Relaxed structures: ZnO

The amount of Y in ZnO was varied, by putting it in place of one Zn atom in cells of 54, 32 and 16 atoms. In each cell the atoms and the lattice relaxed.

ZnO (Fm-3m), relaxed in AM05 (VASP):
{"group": "Fm-3m", "cell": {"a": 4.276}, "sites": [["O", "4b", 0, 0, 0.5], ["Zn", "4a", 0, 0, 0]]}

ZnO (Fm-3m), relaxed in LAK (VASP):
{"group": "Fm-3m", "cell": {"a": 4.325}, "sites": [["O", "4b", 0, 0, 0.5], ["Zn", "4a", 0, 0, 0]]}

Y substituting for Zn in ZnO (Fm-3m), 3.7% Y, relaxed in r2SCAN (our DFT code):
{"group": "Fm-3m", "cell": {"a": 12.924}, "sites": [["O", "4b", 0, 0, 0.5], ["O", "24e", 0, 0, 0.1725], ["O", "32f", 0.1662, 0.1662, 0.1662], ["O", "48i", 0, 0.1666, 0.3334], ["Y", "4a", 0, 0, 0], ["Zn", "24e", 0, 0, 0.3344], ["Zn", "32f", 0.1667, 0.1667, 0.3333], ["Zn", "48h", 0, 0.1704, 0.1704]]}

Y substituting for Zn in ZnO (Fm-3m), 3.7% Y, relaxed in PBEsol (our DFT code):
{"group": "Fm-3m", "cell": {"a": 12.909}, "sites": [["O", "4b", 0, 0, 0.5], ["O", "24e", 0, 0, 0.1724], ["O", "32f", 0.1661, 0.1661, 0.1661], ["O", "48i", 0, 0.1665, 0.3335], ["Y", "4a", 0, 0, 0], ["Zn", "24e", 0, 0, 0.3344], ["Zn", "32f", 0.1667, 0.1667, 0.3333], ["Zn", "48h", 0, 0.1703, 0.1703]]}

Y substituting for Zn in ZnO (Fm-3m), 6.25% Y, relaxed in r2SCAN (our DFT code):
{"group": "Im-3m", "cell": {"a": 8.671}, "sites": [["O", "8c", 0.25, 0.25, 0.25], ["O", "12d", 0, 0.25, 0.5], ["O", "12e", 0, 0, 0.2586], ["Y", "2a", 0, 0, 0], ["Zn", "6b", 0, 0, 0.5], ["Zn", "24h", 0, 0.2556, 0.2556]]}

Y substituting for Zn in ZnO (Fm-3m), 6.25% Y, relaxed in PBEsol (our DFT code):
{"group": "Im-3m", "cell": {"a": 8.658}, "sites": [["O", "8c", 0.25, 0.25, 0.25], ["O", "12d", 0, 0.25, 0.5], ["O", "12e", 0, 0, 0.2583], ["Y", "2a", 0, 0, 0], ["Zn", "6b", 0, 0, 0.5], ["Zn", "24h", 0, 0.2553, 0.2553]]}

Y substituting for Zn in ZnO (Fm-3m), 12.5% Y, relaxed in r2SCAN (our DFT code):
{"group": "Fm-3m", "cell": {"a": 8.797}, "sites": [["O", "8c", 0.25, 0.25, 0.25], ["O", "24e", 0, 0, 0.2558], ["Y", "4a", 0, 0, 0], ["Zn", "4b", 0, 0, 0.5], ["Zn", "24d", 0, 0.25, 0.25]]}

Y substituting for Zn in ZnO (Fm-3m), 12.5% Y, relaxed in PBEsol (our DFT code):
{"group": "Fm-3m", "cell": {"a": 8.776}, "sites": [["O", "8c", 0.25, 0.25, 0.25], ["O", "24e", 0, 0, 0.2558], ["Y", "4a", 0, 0, 0], ["Zn", "4b", 0, 0, 0.5], ["Zn", "24d", 0, 0.25, 0.25]]}

Y substituting for Zn in ZnO (Fm-3m), 12.5% Y, relaxed in AM05 (VASP):
{"group": "Fm-3m", "cell": {"a": 8.794}, "sites": [["O", "8c", 0.25, 0.25, 0.25], ["O", "24e", 0, 0, 0.2554], ["Y", "4a", 0, 0, 0], ["Zn", "4b", 0, 0, 0.5], ["Zn", "24d", 0, 0.25, 0.25]]}

Y substituting for Zn in ZnO (Fm-3m), 12.5% Y, relaxed in LAK (VASP):
{"group": "Fm-3m", "cell": {"a": 8.905}, "sites": [["O", "8c", 0.25, 0.25, 0.25], ["O", "24e", 0, 0, 0.2551], ["Y", "4a", 0, 0, 0], ["Zn", "4b", 0, 0, 0.5], ["Zn", "24d", 0, 0.25, 0.25]]}
